Relaxed structures from a DFT study of interstitial F in La2O3 (P-3m1)

They can include metastable forms and reference structures, such as a clean host or a free molecule. Learned potentials proposed many of the starting structures, and made any amorphous part.

A periodic cell (FLa24O36, charge -1), relaxed in r2SCAN:
61
Lattice="7.8705 0 -6.1266 -3.9353 6.8161 -6.1266 3.9353 6.8161 6.1266" pbc="T T T"
O 5.811 5.596 -8.264
O 1.948 5.682 -8.28
O 3.942 9.098 -8.298
La 5.933 7.903 -7.714
La 3.881 4.509 -7.617
La 1.987 7.954 -7.622
O 5.853 3.37 -6.095
O -0.001 6.829 -6.117
O 3.946 6.826 -6.146
O 5.886 10.293 -6.096
La 7.803 2.31 -4.664
La 5.877 5.695 -4.667
La 3.993 9.132 -4.663
La 7.893 9.114 -4.665
La 3.923 2.279 -4.62
La -1.909 5.691 -4.571
La 1.933 5.739 -4.572
La -0.028 9.033 -4.576
La 5.91 12.51 -4.621
O 0.033 4.424 -4.04
O 3.922 4.548 -3.986
O 7.853 4.566 -3.994
O -2.095 7.99 -4.032
O 2.058 8.048 -4.031
O 5.926 7.965 -3.996
O 7.874 11.377 -3.985
O 5.885 1.138 -3.932
O 3.942 11.379 -3.932
F -0.002 6.817 -3.093
O -0.008 2.287 -2.175
O 3.944 2.266 -2.158
O 5.911 5.694 -2.228
O 9.828 5.689 -2.226
O 3.934 9.082 -2.17
O 7.875 9.083 -2.226
O 1.974 12.516 -2.153
O 2.088 5.651 -2.136
O -0.035 9.214 -2.137
La 0.025 4.607 -1.586
La 1.904 7.955 -1.587
La 1.959 1.165 -1.496
La 3.999 4.525 -1.492
La 7.869 4.555 -1.536
La 5.908 7.955 -1.536
La 9.837 7.954 -1.535
La 3.92 11.342 -1.499
La -0.01 11.431 -1.488
O 5.951 3.476 -0.055
O -0.002 6.819 -0.051
O 11.727 6.835 -0.056
O 5.935 10.152 -0.058
O 1.956 3.42 -0.021
O 3.999 6.796 0.032
O 7.871 6.82 -0.031
O 1.962 10.213 -0.022
La 1.971 5.657 1.461
La 5.908 5.673 1.507
La 3.941 9.018 1.462
O 3.942 4.537 2.144
O 1.962 7.934 2.131
O 5.913 7.942 2.194

A periodic cell (FLa24O36, charge +1), relaxed in r2SCAN:
61
Lattice="7.8705 0 -6.1266 -3.9353 6.8161 -6.1266 3.9353 6.8161 6.1266" pbc="T T T"
O 3.897 9.113 -8.366
O 1.946 5.709 -8.326
O 5.912 5.686 -8.328
La 1.979 7.978 -7.655
La 5.851 7.973 -7.66
La 3.919 4.604 -7.537
O 3.93 6.799 -6.179
O 5.635 10.066 -6.207
O 2.043 3.466 -6.143
O 5.866 3.469 -6.13
O -0.024 6.835 -6.061
O 7.879 6.867 -6.06
O 7.863 11.544 -5.351
La 7.857 9.03 -4.706
La 0.008 9.089 -4.661
La 3.941 2.324 -4.634
La 7.872 2.391 -4.613
La -1.803 5.739 -4.623
La 2.003 5.713 -4.604
La 5.922 5.722 -4.607
La 3.931 9.12 -4.648
La 5.725 12.573 -4.623
O 5.916 1.156 -4.002
O -1.995 7.971 -4.005
O 1.962 7.976 -3.977
O 5.927 7.973 -3.973
O 3.871 11.407 -3.951
O 0.045 4.577 -3.95
O 3.96 4.586 -3.938
O 7.894 4.611 -3.939
O 7.854 11.4 -3.917
O -0.015 2.315 -2.195
O 3.958 2.304 -2.18
O 1.986 5.706 -2.154
O 5.914 5.733 -2.156
O -0.011 9.084 -2.177
O 3.987 9.106 -2.224
O 7.861 9.17 -2.229
O 9.879 5.741 -2.113
O 1.906 12.548 -2.111
La 1.994 1.232 -1.56
La 9.788 8.057 -1.565
La -0.017 11.316 -1.603
La 0.018 4.576 -1.506
La 3.965 4.584 -1.497
La 7.87 4.552 -1.494
La 2.017 7.991 -1.529
La 5.92 8.005 -1.531
La 3.917 11.357 -1.509
F -0.013 0.412 -0.091
O 2.245 10.085 -0.074
O 1.936 3.432 -0.031
O 5.901 3.425 -0.035
O 3.946 6.854 0.027
O 7.888 6.854 0.047
La 1.968 5.732 1.489
La 5.859 5.734 1.492
La 3.935 9.105 1.48
O 3.92 4.547 2.123
O 1.939 7.985 2.168
O 5.929 7.986 2.17

A periodic cell (FLa24O36, charge +3), relaxed in r2SCAN:
61
Lattice="7.8705 0 -6.1266 -3.9353 6.8161 -6.1266 3.9353 6.8161 6.1266" pbc="T T T"
O 5.959 5.686 -8.295
O 3.947 9.129 -8.286
O 1.983 5.698 -8.204
La 3.988 4.608 -7.613
La 2.009 7.979 -7.614
La 5.916 7.955 -7.626
O 5.96 3.415 -6.167
O 4.017 6.844 -6.154
O -0.024 6.856 -6.1
F -3.694 6.973 -6.065
O 5.969 10.004 -6.066
La 3.966 2.292 -4.601
La 7.925 2.371 -4.559
La -1.867 5.697 -4.57
La 2.002 5.685 -4.633
La 5.947 5.713 -4.626
La 0.002 9.095 -4.614
La 3.962 9.091 -4.601
La 7.928 9.1 -4.579
La 5.892 12.49 -4.466
O 5.968 1.134 -3.997
O 0.038 4.529 -3.962
O 3.976 4.563 -4.01
O 1.989 7.965 -4.02
O 7.904 11.427 -3.988
O 7.923 4.604 -3.91
O -1.957 7.979 -3.934
O 5.95 7.979 -3.937
O 3.94 11.381 -3.934
O 4.001 2.299 -2.174
O 2.008 5.692 -2.21
O 5.898 5.723 -2.203
O 9.96 5.759 -2.165
O 0.046 9.069 -2.186
O 3.947 9.103 -2.186
O 7.91 9.158 -2.157
O 0.048 2.258 -2.125
O 1.974 12.51 -2.107
La 2.076 1.174 -1.522
La 7.744 4.533 -1.48
La 0.057 4.564 -1.522
La 3.96 4.572 -1.548
La 2.005 7.936 -1.54
La 5.924 8.002 -1.494
La 9.838 8.159 -1.454
La 0.157 11.221 -1.466
La 3.956 11.349 -1.462
O 9.81 5.638 -0.774
O 5.948 3.502 -0.05
O 1.994 3.471 0.018
O 0.096 6.802 0.024
O 3.924 6.828 0.034
O 7.677 6.941 0.02
O 1.975 10.207 -0.037
O 5.874 10.183 0.017
La 2.003 5.711 1.396
La 3.972 9.068 1.538
La 5.884 5.689 1.559
O 3.915 4.551 2.234
O 5.944 7.959 2.211
O 1.997 7.934 2.255

A periodic cell (FLa24O36, atomic moments summing to 0.9 μB), relaxed in r2SCAN:
61
Lattice="7.8705 0 -6.1266 -3.9353 6.8161 -6.1266 3.9353 6.8161 6.1266" pbc="T T T"
O 5.923 5.697 -8.25
O 3.895 9.139 -8.349
O 1.924 5.715 -8.231
La 1.983 7.99 -7.639
La 5.852 7.981 -7.634
La 3.923 4.597 -7.47
O 5.637 10.056 -6.192
O 1.963 3.432 -6.114
O 5.939 3.432 -6.104
O -0.073 6.882 -6.098
O 3.94 6.862 -6.15
O 7.852 11.692 -5.591
La -0.031 9.055 -4.678
La 7.868 9.171 -4.658
La 3.968 2.287 -4.641
La 7.869 2.413 -4.595
La -1.933 5.703 -4.559
La 1.973 5.696 -4.619
La 5.942 5.75 -4.615
La 3.933 9.101 -4.643
La 5.825 12.505 -4.548
O 5.934 1.129 -3.986
O 0.005 4.59 -3.966
O 3.965 4.578 -4.002
O -2.028 7.954 -3.978
O 1.945 7.957 -4
O 5.959 7.997 -3.965
O 7.898 4.642 -3.936
O 3.897 11.38 -3.927
O 7.854 11.344 -3.628
O 0.005 2.318 -2.244
O 3.971 2.317 -2.21
O 1.998 5.683 -2.193
O 5.901 5.728 -2.178
O 9.886 5.749 -2.158
O -0.022 9.051 -2.224
O 3.969 9.089 -2.224
O 1.918 12.541 -2.164
O 7.86 9.126 -2.115
La -0.011 11.292 -1.673
La 2.01 1.218 -1.577
La 9.81 8.04 -1.563
La 0.024 4.566 -1.511
La 3.968 4.579 -1.513
La 7.884 4.58 -1.478
La 1.989 7.977 -1.531
La 5.905 7.993 -1.519
La 3.895 11.35 -1.489
F 0.019 0.551 -0.124
O 1.935 3.413 -0.052
O 5.92 3.435 -0.052
O 2.206 10.041 -0.084
O 7.885 6.796 0.033
O 0.053 6.853 0.025
O 3.927 6.855 0.006
La 5.897 5.708 1.473
La 1.966 5.77 1.477
La 3.946 9.114 1.467
O 3.921 4.54 2.032
O 5.949 7.972 2.139
O 1.922 8.022 2.174

A periodic cell (FLa24O36, charge +2, atomic moments summing to 0.9 μB), relaxed in r2SCAN:
61
Lattice="7.8705 0 -6.1266 -3.9353 6.8161 -6.1266 3.9353 6.8161 6.1266" pbc="T T T"
O 1.984 5.715 -8.356
O 5.902 5.678 -8.343
O 3.931 9.132 -8.338
La 5.863 7.944 -7.674
La 2 7.984 -7.658
La 3.921 4.594 -7.527
O 3.927 6.8 -6.174
O 2.031 3.477 -6.149
O 5.876 3.47 -6.136
O -0.012 6.819 -6.075
O 7.836 6.886 -6.074
O 5.657 10.092 -6.126
O 7.894 11.426 -5.375
La 7.82 8.992 -4.677
La 0.008 9.097 -4.672
La 3.954 2.328 -4.62
La 7.885 2.394 -4.609
La 2.002 5.704 -4.6
La 5.899 5.718 -4.598
La -1.791 5.755 -4.626
La 3.903 9.138 -4.634
La 5.741 12.585 -4.643
O 5.931 1.164 -4.002
O 0.035 4.568 -3.953
O -1.982 7.968 -4.003
O 1.954 7.971 -3.96
O 3.951 4.581 -3.93
O 7.886 4.623 -3.943
O 5.881 7.976 -3.94
O 3.894 11.426 -3.95
O 7.871 11.394 -3.948
O -0.014 2.298 -2.203
O 3.969 2.302 -2.169
O -0.021 9.102 -2.182
O 3.94 9.132 -2.194
O 7.851 9.157 -2.213
O 1.971 5.697 -2.139
O 5.902 5.731 -2.141
O 9.878 5.736 -2.12
O 1.925 12.557 -2.133
La 2.002 1.237 -1.56
La 9.789 8.053 -1.57
La 0.004 11.344 -1.647
La -0.003 4.553 -1.508
La 3.953 4.577 -1.497
La 7.854 4.581 -1.508
La 1.979 7.964 -1.537
La 5.899 8.006 -1.512
La 3.955 11.409 -1.534
F -0.006 0.369 -0.072
O 2.223 10.132 -0.095
O 1.921 3.42 -0.022
O 5.923 3.411 -0.016
O 7.891 6.842 0.047
O 3.949 6.88 0.022
La 1.966 5.733 1.486
La 5.876 5.739 1.48
La 3.954 9.089 1.492
O 3.924 4.559 2.097
O 1.935 7.989 2.154
O 5.938 7.993 2.162

A periodic cell (FLa24O36, charge +3), relaxed in r2SCAN:
61
Lattice="7.8705 0 -6.1266 -3.9353 6.8161 -6.1266 3.9353 6.8161 6.1266" pbc="T T T"
O 5.977 5.705 -8.285
O 3.951 9.135 -8.288
O 1.992 5.704 -8.196
La 4.002 4.624 -7.608
La 2.014 7.983 -7.617
La 5.929 7.979 -7.626
O 5.993 3.43 -6.175
O 4.031 6.871 -6.154
F -3.675 6.933 -6.098
O -0.021 6.873 -6.114
O 6.004 10.061 -6.083
La 3.98 2.308 -4.605
La 7.936 2.391 -4.565
La -1.851 5.708 -4.561
La 2.023 5.698 -4.642
La 5.966 5.732 -4.626
La 0.012 9.12 -4.607
La 3.98 9.096 -4.603
La 7.932 9.115 -4.582
La 5.911 12.486 -4.466
O 5.983 1.139 -4.013
O 0.058 4.546 -3.97
O 3.994 4.575 -4.023
O 2.003 7.978 -4.025
O 7.922 11.437 -3.965
O 7.934 4.611 -3.901
O -1.951 7.997 -3.944
O 5.963 7.991 -3.933
O 3.954 11.384 -3.934
O 4.015 2.311 -2.189
O 2.026 5.708 -2.224
O 5.908 5.731 -2.207
O 9.969 5.73 -2.152
O 0.061 9.084 -2.183
O 3.959 9.112 -2.18
O 0.089 2.281 -2.137
O 7.918 9.167 -2.147
O 1.981 12.513 -2.116
La 3.97 4.585 -1.551
La 2.098 1.175 -1.523
La 7.739 4.528 -1.475
La 0.079 4.581 -1.525
La 2.018 7.953 -1.544
La 5.929 8.012 -1.493
La 9.875 8.196 -1.48
La 3.958 11.357 -1.46
La 0.149 11.24 -1.437
O 9.703 5.779 -0.777
O 2.021 3.49 0.019
O 5.94 3.505 -0.042
O 0.117 6.813 0.025
O 3.925 6.829 0.035
O 7.657 6.931 0.043
O 1.977 10.239 -0.033
O 5.891 10.186 0.028
La 2.008 5.733 1.397
La 3.998 9.088 1.524
La 5.886 5.682 1.566
O 2.016 7.965 2.248
O 5.965 7.958 2.198
O 3.902 4.573 2.262

A periodic cell (FLa24O36, charge +2, atomic moments summing to 0.9 μB), relaxed in r2SCAN:
61
Lattice="7.8705 0 -6.1266 -3.9353 6.8161 -6.1266 3.9353 6.8161 6.1266" pbc="T T T"
O 3.194 6.479 -8.684
O 5.917 5.619 -8.216
O 2.082 5.723 -8.208
O 3.952 9.089 -8.238
La 4.074 4.296 -7.622
La 5.914 7.914 -7.637
La 1.888 8.149 -7.496
O 5.866 3.35 -6.134
O 2.061 3.41 -6.12
O 0.048 6.829 -6.128
O 7.847 6.758 -6.073
O 2.012 10.193 -6.101
O 5.865 10.228 -6.058
F 3.955 6.849 -6.008
O 7.843 13.56 -6.034
La 5.953 12.427 -4.688
La 7.903 2.22 -4.554
La 3.897 2.292 -4.589
La 5.976 5.618 -4.552
La 7.854 8.952 -4.623
La 0.001 9.057 -4.556
La -2.014 5.618 -4.544
La 1.921 5.65 -4.544
La 3.97 9.158 -4.512
O 3.937 4.576 -3.958
O 7.911 11.16 -3.958
O 5.825 1.143 -3.915
O -0.005 4.507 -3.937
O 7.899 4.486 -3.943
O -1.958 7.896 -3.905
O 2.01 7.935 -3.944
O 5.86 7.89 -3.939
O 3.997 11.385 -3.815
O 3.913 2.32 -2.153
O 9.891 5.622 -2.167
O 7.888 8.934 -2.16
O 0.01 2.224 -2.132
O 5.933 5.639 -2.146
O 1.952 5.662 -2.136
O -0.007 9.034 -2.114
O 3.96 9.091 -2.111
O 1.981 12.494 -2.119
La 1.982 1.129 -1.466
La 0.023 4.495 -1.454
La 7.913 4.526 -1.478
La 3.937 4.591 -1.476
La 1.996 7.931 -1.477
La 5.885 7.889 -1.478
La 9.876 7.864 -1.494
La 0.042 11.314 -1.495
La 3.874 11.329 -1.395
O 2.065 10.236 -0.075
O 3.969 6.781 -0.02
O 1.96 3.352 0.057
O 7.95 6.709 0.061
La 2.007 5.618 1.533
La 5.958 5.67 1.566
La 3.934 9.042 1.557
O 3.994 4.501 2.187
O 1.999 7.9 2.158
O 5.916 7.938 2.187

A periodic cell (FLa24O36, charge +1), relaxed in r2SCAN:
61
Lattice="7.8705 0 -6.1266 -3.9353 6.8161 -6.1266 3.9353 6.8161 6.1266" pbc="T T T"
O 1.944 5.56 -8.357
O 5.872 5.641 -8.351
O 3.88 9.049 -8.327
La 3.915 4.484 -7.709
La 2.004 7.764 -7.689
La 5.845 7.902 -7.661
O -0.013 6.815 -6.212
O 3.866 6.765 -6.235
O 7.828 6.771 -6.175
O 5.82 3.356 -6.137
O 5.843 10.219 -6.138
O 2.384 10.493 -5.832
La 3.881 2.263 -4.787
La -2.013 5.643 -4.663
La 5.879 5.608 -4.661
La 1.93 5.68 -4.676
La 7.85 9.045 -4.687
La 5.841 12.437 -4.673
La 7.774 2.219 -4.644
La -0.08 9.049 -4.611
La 3.977 9.054 -4.571
O 5.822 1.083 -3.963
O -0.036 4.533 -4.035
O 3.873 4.521 -3.98
O 7.853 4.491 -4.034
O -2.043 7.913 -4.003
O 5.908 7.872 -4
O 1.943 7.967 -4.012
O 7.841 11.333 -4.044
O 3.902 11.368 -3.924
F 3.85 2.232 -2.302
O 1.869 5.72 -2.253
O -0.066 2.276 -2.223
O 5.881 5.625 -2.219
O 9.809 5.654 -2.221
O 7.847 9.047 -2.249
O -0.073 9.064 -2.172
O 3.926 9.052 -2.176
O 1.911 12.503 -2.142
La 7.876 4.518 -1.594
La 3.817 4.669 -1.572
La 5.89 7.896 -1.553
La 9.807 7.919 -1.573
La 1.829 1.122 -1.468
La -0.027 4.535 -1.546
La 1.913 7.97 -1.542
La -0.045 11.327 -1.529
La 3.885 11.326 -1.519
O 5.255 3.027 -0.456
O 1.962 3.391 -0.131
O 3.907 6.741 -0.093
O 1.927 10.19 -0.064
O 7.816 6.86 -0.031
O 5.921 10.152 -0.024
La 1.939 5.647 1.455
La 3.907 9.093 1.459
La 5.873 5.753 1.578
O 3.914 4.525 2.14
O 1.957 7.913 2.093
O 5.867 8.003 2.206
O 3.897 6.869 6.036

A periodic cell (FLa24O36, charge +3), relaxed in r2SCAN:
61
Lattice="7.8705 0 -6.1266 -3.9353 6.8161 -6.1266 3.9353 6.8161 6.1266" pbc="T T T"
O 1.952 5.573 -8.357
O 5.852 5.643 -8.363
O 3.857 9.053 -8.32
La 3.918 4.474 -7.705
La 1.988 7.757 -7.701
La 5.835 7.903 -7.65
O -0.005 6.833 -6.202
O 3.863 6.774 -6.234
O 7.804 6.75 -6.168
O 5.827 3.364 -6.143
O 5.834 10.184 -6.133
O 2.374 10.474 -5.852
La 3.888 2.266 -4.781
La -2.02 5.643 -4.663
La 5.876 5.602 -4.663
La 1.926 5.694 -4.679
La 7.843 9.033 -4.682
La 5.844 12.44 -4.68
La 7.773 2.226 -4.648
La -0.108 9.039 -4.596
La 3.99 9.04 -4.567
O 7.835 11.318 -4.052
O 5.821 1.082 -3.975
O -0.036 4.545 -4.025
O 3.864 4.519 -3.984
O 7.866 4.501 -4.013
O -2.058 7.916 -3.995
O 5.902 7.864 -3.98
O 1.935 7.98 -4.009
O 3.907 11.354 -3.932
F 3.866 2.244 -2.28
O -0.064 2.276 -2.224
O 5.88 5.6 -2.206
O 1.872 5.719 -2.247
O 9.827 5.655 -2.223
O 3.925 9.044 -2.181
O 7.848 9.04 -2.249
O -0.081 9.062 -2.173
O 1.922 12.511 -2.156
La -0.055 4.544 -1.55
La 7.901 4.529 -1.596
La 3.804 4.678 -1.586
La 9.809 7.925 -1.58
La 1.84 1.134 -1.473
La 5.894 7.893 -1.54
La 1.908 7.978 -1.54
La -0.031 11.327 -1.534
La 3.881 11.322 -1.523
O 5.271 3.049 -0.439
O 1.948 3.387 -0.121
O 3.913 6.743 -0.098
O 1.95 10.209 -0.093
O 7.805 6.848 -0.027
O 5.907 10.138 -0.027
La 1.954 5.652 1.454
La 3.917 9.1 1.463
La 5.898 5.769 1.57
O 3.936 4.523 2.123
O 1.961 7.92 2.079
O 5.874 8.002 2.211
O 3.901 6.851 6.037

A periodic cell (FLa24O36, charge +2, atomic moments summing to 0.9 μB), relaxed in r2SCAN:
61
Lattice="7.8705 0 -6.1266 -3.9353 6.8161 -6.1266 3.9353 6.8161 6.1266" pbc="T T T"
O 1.941 5.568 -8.363
O 5.855 5.641 -8.358
O 3.856 9.05 -8.321
La 3.917 4.475 -7.71
La 1.995 7.747 -7.715
La 5.833 7.899 -7.649
O 0.007 6.831 -6.204
O 3.851 6.767 -6.236
O 7.809 6.754 -6.173
O 5.814 3.364 -6.141
O 5.823 10.201 -6.138
O 2.369 10.475 -5.839
La 3.888 2.269 -4.789
La -2.02 5.646 -4.66
La 5.877 5.603 -4.67
La 1.924 5.694 -4.688
La 7.851 9.039 -4.683
La 5.839 12.436 -4.69
La 7.772 2.218 -4.649
La -0.106 9.039 -4.585
La 3.991 9.037 -4.558
O 7.833 11.322 -4.052
O 5.817 1.077 -3.978
O -0.035 4.546 -4.03
O 3.863 4.521 -3.985
O 7.863 4.495 -4.032
O -2.057 7.916 -3.992
O 5.901 7.868 -3.993
O 1.939 7.98 -4.004
O 3.898 11.349 -3.929
F 3.867 2.241 -2.281
O -0.061 2.283 -2.219
O 5.878 5.604 -2.213
O 1.874 5.722 -2.249
O 9.827 5.659 -2.224
O 3.932 9.044 -2.176
O 7.847 9.037 -2.25
O -0.08 9.062 -2.161
O 1.924 12.514 -2.145
La 7.902 4.525 -1.614
La 3.802 4.689 -1.593
La 9.815 7.927 -1.581
La 1.832 1.132 -1.463
La -0.054 4.547 -1.549
La 5.896 7.89 -1.538
La 1.915 7.982 -1.532
La -0.03 11.334 -1.529
La 3.877 11.317 -1.515
O 5.279 3.049 -0.451
O 1.97 3.388 -0.125
O 3.914 6.735 -0.098
O 1.951 10.199 -0.079
O 7.8 6.843 -0.026
O 5.914 10.143 -0.03
La 1.957 5.65 1.453
La 3.911 9.103 1.467
La 5.889 5.772 1.589
O 3.937 4.52 2.135
O 1.959 7.917 2.083
O 5.875 8.001 2.208
O 3.904 6.86 6.038

A periodic cell (FLa48O72, charge -1), relaxed in r2SCAN:
121
Lattice="-11.8058 -6.8161 0 0 -13.6322 0 -7.8705 0 12.2532" pbc="T T T"
O -7.874 -6.816 0.009
La -11.854 -18.141 1.494
La -9.838 -14.786 1.506
La -5.903 -14.785 1.506
La -11.793 -11.352 1.506
La -7.877 -11.419 1.493
La -3.951 -11.356 1.506
La -1.984 -7.945 1.507
La -3.885 -4.52 1.494
La -1.957 -1.127 1.507
La -9.793 -7.925 1.571
La -5.951 -7.927 1.571
La -7.872 -4.598 1.571
O -7.872 -9.213 2.113
O -9.948 -5.618 2.116
O -5.797 -5.619 2.115
O -11.814 -15.887 2.173
O -7.869 -15.909 2.158
O -9.85 -12.511 2.173
O -5.9 -12.509 2.169
O -1.98 -12.494 2.17
O -11.805 -9.084 2.158
O -3.942 -9.09 2.159
O -1.952 -5.682 2.173
O -3.929 -2.263 2.17
F -7.872 -6.817 3.063
O -11.803 -18.175 3.972
O -13.763 -14.771 3.961
O -9.844 -14.757 3.961
O -5.895 -14.754 3.958
O -11.815 -11.37 3.96
O -7.875 -11.357 3.971
O -3.93 -11.377 3.959
O -13.793 -7.95 3.958
O -9.947 -8.015 4.016
O -5.797 -8.015 4.014
O -3.939 -4.548 3.972
O -7.873 -4.421 4.016
La -13.759 -19.32 4.623
La -11.792 -15.908 4.625
La -7.868 -15.847 4.636
La -13.788 -12.506 4.624
La -9.842 -12.481 4.624
La -5.906 -12.48 4.624
La -11.86 -9.113 4.636
La -3.889 -9.121 4.637
La -7.872 -9.037 4.56
La -9.795 -5.707 4.56
La -5.951 -5.708 4.56
La -3.951 -2.281 4.624
O -13.759 -17.055 6.132
O -11.808 -13.633 6.143
O -7.868 -13.612 6.132
O -13.795 -10.231 6.131
O -7.871 -6.817 6.12
O -9.857 -17.016 6.159
O -15.713 -13.631 6.157
O -9.852 -10.252 6.157
O -5.897 -10.256 6.154
O -15.743 -6.817 6.156
O -11.838 -6.807 6.152
O -5.883 -3.386 6.154
La -13.776 -14.762 7.643
La -9.845 -14.774 7.645
La -15.751 -11.364 7.626
La -11.801 -11.363 7.644
La -7.871 -11.353 7.628
La -9.849 -7.96 7.619
La -5.894 -7.959 7.619
La -11.802 -4.551 7.629
La -7.874 -4.532 7.619
La -15.748 -18.188 7.656
La -13.782 -7.943 7.655
La -5.893 -1.135 7.655
O -15.737 -15.914 8.295
O -11.814 -15.905 8.303
O -13.772 -12.491 8.302
O -9.836 -12.503 8.303
O -5.91 -12.498 8.32
O -15.739 -9.093 8.317
O -11.818 -9.088 8.295
O -7.87 -9.081 8.284
O -13.774 -5.676 8.319
O -9.833 -5.687 8.283
O -5.913 -5.683 8.282
O -7.866 -2.263 8.297
O -15.746 -18.185 10.1
O -17.705 -14.768 10.064
O -13.779 -14.763 10.08
O -9.843 -14.775 10.081
O -15.749 -11.37 10.086
O -11.801 -11.361 10.079
O -7.878 -11.352 10.088
O -9.842 -7.958 10.064
O -17.702 -7.95 10.1
O -13.782 -7.946 10.1
O -11.797 -4.545 10.088
O -7.876 -4.541 10.064
La -11.814 -15.903 10.74
La -17.722 -12.498 10.727
La -13.77 -12.491 10.739
La -9.839 -12.504 10.74
La -7.868 -9.078 10.727
La -9.833 -5.69 10.728
La -17.722 -19.307 10.765
La -15.744 -15.913 10.755
La -15.742 -9.101 10.763
La -11.814 -9.084 10.756
La -13.767 -5.673 10.764
La -7.864 -2.27 10.757
O -17.718 -17.01 12.23
O -13.764 -17.014 12.226
O -11.806 -13.633 12.239
O -7.902 -13.635 12.226
O -13.758 -10.25 12.223
O -17.733 -10.249 12.228
O -11.776 -6.825 12.23
O -7.872 -6.816 12.227
O -15.748 -13.654 12.252
O -9.856 -10.21 12.251
O -9.82 -3.402 12.252

A periodic cell (FLa48O72, charge +1), relaxed in r2SCAN:
121
Lattice="-11.8058 -6.8161 0 0 -13.6322 0 -7.8705 0 12.2532" pbc="T T T"
O -3.947 -13.593 0.035
O -9.848 -10.205 0.013
O -5.916 -10.21 0.022
O -1.981 -10.21 0.017
O -0.016 -6.791 0.019
O -1.965 -3.396 0.038
O -5.455 -3.127 0.354
La -11.826 -18.156 1.53
La -9.835 -14.742 1.534
La -11.796 -11.348 1.531
La -7.885 -11.302 1.52
La -3.94 -11.325 1.524
La -9.858 -7.939 1.531
La -5.911 -7.925 1.531
La -1.948 -7.949 1.525
La -1.982 -1.126 1.541
La -5.884 -14.668 1.614
La -7.911 -4.546 1.559
La -3.854 -4.546 1.622
O -11.793 -15.892 2.176
O -7.856 -15.881 2.171
O -9.827 -12.48 2.178
O -1.971 -12.48 2.178
O -5.922 -12.415 2.206
O -11.813 -9.068 2.184
O -7.885 -9.046 2.178
O -3.941 -9.047 2.174
O -9.864 -5.668 2.181
O -1.924 -5.7 2.222
O -5.893 -5.643 2.178
O -3.908 -2.236 2.266
O -11.816 -18.152 3.972
O -13.763 -14.772 3.978
O -9.835 -14.75 3.974
O -5.908 -14.714 4.009
O -11.801 -11.341 3.98
O -7.89 -11.316 3.966
O -3.935 -11.327 3.979
O -13.768 -7.93 3.999
O -9.851 -7.93 3.975
O -5.917 -7.922 3.97
O -7.889 -4.533 3.997
O -3.908 -4.543 4.026
La -13.775 -19.295 4.618
La -11.793 -15.888 4.642
La -7.869 -15.889 4.636
La -9.835 -12.47 4.636
La -5.925 -12.437 4.64
La -11.807 -9.077 4.64
La -7.89 -9.057 4.639
La -3.943 -9.049 4.616
La -9.859 -5.663 4.649
La -5.91 -5.652 4.642
La -13.74 -12.506 4.672
La -3.938 -2.249 4.667
O -15.749 -20.387 6.149
O -9.854 -17.022 6.136
O -11.816 -13.621 6.135
O -7.879 -13.59 6.148
O -9.839 -10.211 6.138
O -5.898 -10.224 6.133
O -7.88 -6.81 6.144
O -5.922 -3.381 6.119
O -13.812 -17.044 6.172
O -15.75 -13.651 6.151
O -13.765 -10.2 6.159
O -11.817 -6.783 6.155
La -15.756 -18.168 7.517
La -9.847 -14.746 7.636
La -11.817 -11.352 7.649
La -15.752 -11.347 7.644
La -13.778 -7.961 7.626
La -5.939 -7.924 7.625
La -7.892 -4.517 7.637
La -5.918 -1.102 7.645
La -13.806 -14.775 7.659
La -7.884 -11.351 7.657
La -9.85 -7.936 7.652
La -11.836 -4.537 7.654
O -15.791 -15.922 8.336
O -11.815 -15.888 8.291
O -13.79 -12.498 8.303
O -9.853 -12.484 8.311
O -5.889 -12.461 8.339
O -15.767 -9.069 8.284
O -11.802 -9.083 8.3
O -7.888 -9.084 8.303
O -13.824 -5.68 8.336
O -9.858 -5.658 8.308
O -5.92 -5.646 8.287
O -7.882 -2.247 8.298
F -15.799 -18.194 10.01
O -13.795 -14.76 10.106
O -9.843 -14.75 10.095
O -17.791 -14.696 10.059
O -11.821 -11.361 10.093
O -7.899 -11.355 10.102
O -15.757 -11.343 10.089
O -13.774 -8.024 10.058
O -17.735 -7.939 10.092
O -9.851 -7.936 10.099
O -11.825 -4.533 10.105
O -7.896 -4.514 10.086
La -11.786 -15.874 10.72
La -15.849 -15.739 10.737
La -17.744 -12.443 10.745
La -15.765 -9.082 10.743
La -13.699 -5.82 10.733
La -17.803 -19.34 10.792
La -13.791 -12.48 10.756
La -9.862 -12.486 10.763
La -11.798 -9.108 10.753
La -7.896 -9.075 10.751
La -9.847 -5.665 10.757
La -7.886 -2.26 10.754
O -14.393 -17.381 11.829
O -19.65 -20.411 12.228
O -17.705 -17.036 12.192
O -15.774 -13.64 12.208
O -15.742 -6.786 12.204
O -11.842 -6.805 12.217
